Hexagonal Tb2NiAs2 from first principles

The starting structure is Materials Project mp-1079205.

VASP relaxed the atoms and the lattice in PBE, with PBE PAW potentials (Ni_pv, As, Tb_3), a 520 eV cutoff, Gaussian smearing of 0.1 eV and 8×8×2 k-points along the computed cell's own vectors. The spins are collinear and spin–orbit coupling is left out, so no moment has an orbital part. An atom's moment is the part within a sphere round it, so the atoms' moments needn't add up to the cell's.

Computing times, on virtual CPUs of a shared Intel Xeon server
Method | k-points | Work | Runs | Total CPU time
PBE (VASP) | 8×8×2 | 1 cell of 10 atoms, relaxed | 7 | 5.6 h
A total includes any relaxation, mostly from another method's geometry, and further runs for band edges, spin states, other properties or references, whose cells and meshes can differ.

The 4f electrons of Tb are frozen in the core, as in Tb³⁺, so no computed moment includes theirs. By Hund's rules the free ion has 9 μB, from spin and orbit together, and a crystal's field can lower that. The PBE formation energy is against the pure elements, each relaxed by the same method, and has no fitted corrections. In a test on known compounds, such values lay typically 0.05 eV per atom from measured enthalpies, and over 0.18 in one case of ten. It doesn't show whether the crystal is stable against other compounds.

Net spin moment of the 10-atom cell, without the 4f electrons of Tb: PBE gives 0.00 μB
Formation energy: PBE gives −1.245 eV/atom
Volume: PBE gives 21.00 Å³ per atom

In PBE the state given has no atom with a moment of 0.1 μB or more, and no gap or one of under 0.1 eV. Its spins started with sizes of 1.5 μB on Ni. The crystal was first relaxed from a start with parallel spins, and two other patterns of signs were then tried at that geometry. Both ended with much the same moments as the first. An order that wasn't tried may lie lower. The relaxation kept the symmetry of the atoms and their starting spins. Any distortions of under 0.02 Å were then averaged out.

The crystal is hexagonal, P63/mmc (No. 194), with a = 4.108 Å, c = 14.368 Å. These and the sites are of the conventional cell, and the computed one has 10 atoms.

Element | Site | Position | Spin moment in PBE, without the 4f electrons of Tb (μB)
Ni | 2b | 0, 0, 1/4 | 0.00
As | 2a | 0, 0, 0 | 0.00
As | 2d | 2/3, 1/3, 1/4 | 0.00
Tb | 4f | 1/3, 2/3, 0.1170 | 0.00